Relaxed structures: Ti2NbCo8Al

In Ti2NbCo8Al, one Co atom in 16 (site 2 of 4) was replaced by Ni, Cu or Pt. All runs used one cell of 24 atoms, in which the atoms and the lattice relaxed.

Ti2NbCo8Al (Pmm2), spin-polarized, relaxed in r2SCAN (our DFT code) (doubtful):
{"group": "Pmm2", "cell": {"a": 4.715, "b": 4.716, "c": 6.698}, "sites": [["Al", "1a", 0, 0, 0.9969], ["Co", "2e", 0.2493, 0, 0.3756], ["Co", "2f", 0.2505, 0.5, 0.8741], ["Co", "2g", 0, 0.248, 0.6264], ["Co", "2h", 0.5, 0.2481, 0.1238], ["Nb", "1b", 0, 0.5, 0.246], ["Ti", "1c", 0.5, 0, 0.7551], ["Ti", "1d", 0.5, 0.5, 0.502]]}

Ni substituting for Co (site 2 of 4) in Ti2NbCo8Al (Pmm2), 1 in 16, spin-polarized, relaxed in PBEsol (VASP):
24
Lattice="-4.6367 -4.63 0.0001 4.6367 -4.63 0.0001 0 -4.6301 6.5669" pbc="T T T"
Co -2.315 -3.514 0.769
Co 2.315 -3.514 0.769
Co -2.333 -5.796 0.884
Co 2.333 -5.796 0.884
Nb 0 -6.932 1.606
Nb 0 -2.318 1.611
Co -1.166 -9.211 2.462
Co 1.166 -9.211 2.462
Co -1.164 -4.581 2.462
Co 1.164 -4.581 2.462
Ti -2.319 -6.955 3.315
Ti 2.319 -6.955 3.315
Co 0 -10.506 3.998
Co 0 -5.845 4.029
Ni 0 -8.178 4.189
Co 0 -3.547 4.186
Ti -2.332 -9.267 4.969
Ti 2.332 -9.267 4.969
Co -1.146 -11.528 5.733
Co 1.146 -11.528 5.733
Co -1.147 -6.884 5.738
Co 1.147 -6.884 5.738
Al 0 -9.26 6.54
Al 0 -4.621 6.548

Ni substituting for Co (site 2 of 4) in Ti2NbCo8Al (Pmm2), 1 in 16, spin-polarized, relaxed in r2SCAN (our DFT code) (doubtful):
24
Lattice="-4.689 -4.7234 -0.0206 4.689 -4.7234 -0.0206 0 -4.6942 6.7039" pbc="T T T"
Co -2.332 -5.903 0.809
Co 2.332 -5.903 0.809
Co -2.34 -3.561 0.807
Co 2.34 -3.561 0.807
Nb 0 -7.103 1.628
Nb 0 -2.362 1.633
Co -1.177 -9.454 2.486
Co 1.177 -9.454 2.486
Co -1.17 -4.717 2.506
Co 1.17 -4.717 2.506
Ti -2.336 -7.071 3.355
Ti 2.336 -7.071 3.355
Ni 0 -8.216 4.148
Co 0 -10.58 4.17
Co 0 -5.848 4.211
Co 0 -3.514 4.184
Ti -2.33 -9.436 5.038
Ti 2.33 -9.436 5.038
Co -1.171 -11.784 5.822
Co 1.171 -11.784 5.822
Co -1.173 -7.048 5.852
Co 1.173 -7.048 5.852
Al 0 -9.408 6.666
Al 0 -4.683 6.687

Cu substituting for Co (site 2 of 4) in Ti2NbCo8Al (Pmm2), 1 in 16, spin-polarized, relaxed in PBEsol (VASP):
24
Lattice="-4.6499 -4.6329 0.0093 4.6499 -4.6329 0.0093 0 -4.6462 6.5782" pbc="T T T"
Co -2.32 -3.522 0.771
Co 2.32 -3.522 0.771
Co -2.344 -5.807 0.899
Co 2.344 -5.807 0.899
Nb 0 -6.938 1.613
Nb 0 -2.329 1.617
Co -1.172 -9.227 2.471
Co 1.172 -9.227 2.471
Co -1.167 -4.591 2.468
Co 1.167 -4.591 2.468
Ti -2.337 -6.963 3.321
Ti 2.337 -6.963 3.321
Co 0 -10.535 4.015
Co 0 -5.838 4.054
Cu 0 -8.187 4.202
Co 0 -3.557 4.195
Ti -2.36 -9.29 4.996
Ti 2.36 -9.29 4.996
Co -1.15 -11.544 5.757
Co 1.15 -11.544 5.757
Co -1.15 -6.883 5.763
Co 1.15 -6.883 5.763
Al 0 -13.897 6.589
Al 0 -9.29 6.575

Cu substituting for Co (site 2 of 4) in Ti2NbCo8Al (Pmm2), 1 in 16, spin-polarized, relaxed in r2SCAN (our DFT code) (doubtful):
24
Lattice="-4.6946 -4.7244 -0.0199 4.6946 -4.7244 -0.0199 0 -4.6962 6.7249" pbc="T T T"
Co -2.337 -5.905 0.815
Co 2.337 -5.905 0.815
Co -2.336 -3.564 0.805
Co 2.336 -3.564 0.805
Nb 0 -7.088 1.614
Nb 0 -2.377 1.632
Co -1.177 -9.451 2.491
Co 1.177 -9.451 2.491
Co -1.171 -4.718 2.518
Co 1.171 -4.718 2.518
Ti -2.351 -7.064 3.352
Ti 2.351 -7.064 3.352
Co 0 -10.603 4.181
Cu 0 -8.236 4.188
Co 0 -5.858 4.218
Co 0 -3.522 4.199
Ti -2.36 -9.445 5.065
Ti 2.36 -9.445 5.065
Co -1.172 -11.789 5.842
Co 1.172 -11.789 5.842
Co -1.18 -7.03 5.876
Co 1.18 -7.03 5.876
Al 0 -14.132 6.681
Al 0 -9.412 6.686

Pt substituting for Co (site 2 of 4) in Ti2NbCo8Al (Pmm2), 1 in 16, spin-polarized, relaxed in PBEsol (VASP):
24
Lattice="-4.64 -4.6876 -0.0289 4.64 -4.6876 -0.0289 0 -4.6466 6.5874" pbc="T T T"
Al 0 -9.332 -0.027
Al 0 -4.733 0.005
Co -2.283 -3.557 0.711
Co 2.283 -3.557 0.711
Co -2.221 -5.882 0.887
Co 2.221 -5.882 0.887
Nb 0 -7.02 1.594
Nb 0 -2.339 1.558
Co -1.182 -9.351 2.351
Co 1.182 -9.351 2.351
Co -1.164 -4.552 2.474
Co 1.164 -4.552 2.474
Ti -2.363 -7.013 3.287
Ti 2.363 -7.013 3.287
Co 0 -10.733 3.858
Co 0 -5.896 3.942
Pt 0 -8.31 4.245
Co 0 -3.63 4.259
Ti -2.37 -9.372 4.979
Ti 2.37 -9.372 4.979
Co -1.145 -11.659 5.688
Co 1.145 -11.659 5.688
Co -1.164 -6.77 5.776
Co 1.164 -6.77 5.776

Pt substituting for Co (site 2 of 4) in Ti2NbCo8Al (Pmm2), 1 in 16, spin-polarized, relaxed in r2SCAN (our DFT code) (doubtful):
24
Lattice="-4.6891 -4.7746 -0.0535 4.6891 -4.7746 -0.0535 0 -4.6993 6.7565" pbc="T T T"
Al 0 -9.5 -0.079
Co -2.261 -5.955 0.781
Co 2.261 -5.955 0.781
Co -2.334 -3.594 0.784
Co 2.334 -3.594 0.784
Nb 0 -7.155 1.582
Nb 0 -2.395 1.586
Co -1.188 -9.616 2.402
Co 1.188 -9.616 2.402
Co -1.169 -4.733 2.511
Co 1.169 -4.733 2.511
Ti -2.369 -7.11 3.33
Ti 2.369 -7.11 3.33
Co 0 -10.758 4.113
Pt 0 -8.29 4.174
Co 0 -3.518 4.222
Co 0 -5.807 4.254
Ti -2.363 -9.542 5.049
Ti 2.363 -9.542 5.049
Co -1.172 -11.892 5.817
Co 1.172 -11.892 5.817
Co -1.195 -6.992 5.926
Co 1.195 -6.992 5.926
Al 0 -9.467 6.69
